Relaxed structures: Nb2O5

In Nb2O5, every Nb atom was replaced by V or Ta. Each began in the structure of Nb2O5, and the atoms and the lattice relaxed within its symmetry.

Nb2O5 (I4/mmm), relaxed in r2SCAN:
{"group": "I4/mmm", "cell": {"a": 20.457, "c": 3.802}, "sites": [["Nb", "8i", 0, 0.1313, 0], ["Nb", "8i", 0, 0.4003, 0], ["Nb", "16l", 0.1351, 0.2662, 0], ["O", "8h", 0.0698, 0.0698, 0], ["O", "8h", 0.2061, 0.2061, 0], ["O", "8j", 0, 0.1447, 0.5], ["O", "8j", 0, 0.4335, 0.5], ["O", "16l", 0.0686, 0.3475, 0], ["O", "16l", 0.0693, 0.2098, 0], ["O", "16l", 0.1487, 0.2897, 0.5]]}

Nb2O5 (I4/mmm), relaxed in r2SCAN+rVV10:
{"group": "I4/mmm", "cell": {"a": 20.409, "c": 3.797}, "sites": [["Nb", "8i", 0, 0.1315, 0], ["Nb", "8i", 0, 0.4006, 0], ["Nb", "16l", 0.1351, 0.2663, 0], ["O", "8h", 0.07, 0.07, 0], ["O", "8h", 0.2064, 0.2064, 0], ["O", "8j", 0, 0.1451, 0.5], ["O", "8j", 0, 0.4338, 0.5], ["O", "16l", 0.0689, 0.3478, 0], ["O", "16l", 0.0691, 0.21, 0], ["O", "16l", 0.1485, 0.2899, 0.5]]}

V2O5 (I4/mmm), unstable to distortion according to a learned potential, relaxed in r2SCAN:
{"group": "I4/mmm", "cell": {"a": 19.165, "c": 3.547}, "sites": [["O", "8h", 0.0691, 0.0691, 0], ["O", "8h", 0.2063, 0.2063, 0], ["O", "8j", 0, 0.1418, 0.5], ["O", "8j", 0, 0.4313, 0.5], ["O", "16l", 0.068, 0.347, 0], ["O", "16l", 0.0702, 0.209, 0], ["O", "16l", 0.1475, 0.2878, 0.5], ["V", "8i", 0, 0.1305, 0], ["V", "8i", 0, 0.3993, 0], ["V", "16l", 0.1347, 0.2652, 0]]}

V2O5 (I4/mmm), unstable to distortion according to a learned potential, relaxed in PBEsol:
{"group": "I4/mmm", "cell": {"a": 19.091, "c": 3.556}, "sites": [["O", "8h", 0.0694, 0.0694, 0], ["O", "8h", 0.2068, 0.2068, 0], ["O", "8j", 0, 0.1421, 0.5], ["O", "8j", 0, 0.4319, 0.5], ["O", "16l", 0.0682, 0.3476, 0], ["O", "16l", 0.0701, 0.2094, 0], ["O", "16l", 0.1475, 0.2884, 0.5], ["V", "8i", 0, 0.131, 0], ["V", "8i", 0, 0.4004, 0], ["V", "16l", 0.135, 0.266, 0]]}

V2O5 (I4/mmm), unstable to distortion according to a learned potential, relaxed in r2SCAN+rVV10:
{"group": "I4/mmm", "cell": {"a": 19.107, "c": 3.544}, "sites": [["O", "8h", 0.0693, 0.0693, 0], ["O", "8h", 0.2066, 0.2066, 0], ["O", "8j", 0, 0.1421, 0.5], ["O", "8j", 0, 0.4317, 0.5], ["O", "16l", 0.0682, 0.3474, 0], ["O", "16l", 0.0701, 0.2093, 0], ["O", "16l", 0.1475, 0.2881, 0.5], ["V", "8i", 0, 0.1307, 0], ["V", "8i", 0, 0.3997, 0], ["V", "16l", 0.1348, 0.2655, 0]]}

Ta2O5 (I4/mmm), relaxed in r2SCAN:
{"group": "I4/mmm", "cell": {"a": 20.408, "c": 3.808}, "sites": [["O", "8h", 0.0699, 0.0699, 0], ["O", "8h", 0.2062, 0.2062, 0], ["O", "8j", 0, 0.1447, 0.5], ["O", "8j", 0, 0.4338, 0.5], ["O", "16l", 0.069, 0.21, 0], ["O", "16l", 0.069, 0.3476, 0], ["O", "16l", 0.1489, 0.29, 0.5], ["Ta", "8i", 0, 0.1316, 0], ["Ta", "8i", 0, 0.4006, 0], ["Ta", "16l", 0.1353, 0.2665, 0]]}

Ta2O5 (I4/mmm), relaxed in PBEsol:
{"group": "I4/mmm", "cell": {"a": 20.377, "c": 3.81}, "sites": [["O", "8h", 0.07, 0.07, 0], ["O", "8h", 0.2064, 0.2064, 0], ["O", "8j", 0, 0.1451, 0.5], ["O", "8j", 0, 0.4341, 0.5], ["O", "16l", 0.0689, 0.2101, 0], ["O", "16l", 0.0691, 0.3477, 0], ["O", "16l", 0.1487, 0.2903, 0.5], ["Ta", "8i", 0, 0.1318, 0], ["Ta", "8i", 0, 0.4012, 0], ["Ta", "16l", 0.1355, 0.267, 0]]}

Ta2O5 (I4/mmm), relaxed in r2SCAN+rVV10:
{"group": "I4/mmm", "cell": {"a": 20.36, "c": 3.802}, "sites": [["O", "8h", 0.0701, 0.0701, 0], ["O", "8h", 0.2065, 0.2065, 0], ["O", "8j", 0, 0.1451, 0.5], ["O", "8j", 0, 0.4341, 0.5], ["O", "16l", 0.0688, 0.2102, 0], ["O", "16l", 0.0693, 0.3479, 0], ["O", "16l", 0.1487, 0.2902, 0.5], ["Ta", "8i", 0, 0.1317, 0], ["Ta", "8i", 0, 0.4009, 0], ["Ta", "16l", 0.1353, 0.2667, 0]]}

V2O5 (I4/mmm), held on the lattice of Nb2O5, spin-polarized, relaxed in r2SCAN:
{"group": "I4/mmm", "cell": {"a": 20.459, "c": 3.802}, "sites": [["O", "8h", 0.0653, 0.0653, 0], ["O", "8h", 0.2092, 0.2092, 0], ["O", "8j", 0, 0.1349, 0.5], ["O", "8j", 0, 0.4344, 0.5], ["O", "16l", 0.0635, 0.3555, 0], ["O", "16l", 0.081, 0.2164, 0], ["O", "16l", 0.1514, 0.288, 0.5], ["V", "8i", 0, 0.1225, 0], ["V", "8i", 0, 0.4049, 0], ["V", "16l", 0.1427, 0.2658, 0]]}

V2O5 (I4/mmm), held on the lattice of Nb2O5, spin-polarized, relaxed in PBEsol:
{"group": "I4/mmm", "cell": {"a": 20.386, "c": 3.801}, "sites": [["O", "8h", 0.0653, 0.0653, 0], ["O", "8h", 0.2093, 0.2093, 0], ["O", "8j", 0, 0.1346, 0.5], ["O", "8j", 0, 0.4341, 0.5], ["O", "16l", 0.0639, 0.3549, 0], ["O", "16l", 0.0805, 0.2156, 0], ["O", "16l", 0.1512, 0.2879, 0.5], ["V", "8i", 0, 0.123, 0], ["V", "8i", 0, 0.4047, 0], ["V", "16l", 0.1424, 0.2661, 0]]}

V2O5 (I4/mmm), held on the lattice of Nb2O5, spin-polarized, relaxed in r2SCAN+rVV10:
{"group": "I4/mmm", "cell": {"a": 20.408, "c": 3.797}, "sites": [["O", "8h", 0.0654, 0.0654, 0], ["O", "8h", 0.2092, 0.2092, 0], ["O", "8j", 0, 0.1352, 0.5], ["O", "8j", 0, 0.434, 0.5], ["O", "16l", 0.0638, 0.3548, 0], ["O", "16l", 0.0805, 0.2157, 0], ["O", "16l", 0.1511, 0.2879, 0.5], ["V", "8i", 0, 0.123, 0], ["V", "8i", 0, 0.4043, 0], ["V", "16l", 0.1422, 0.2657, 0]]}
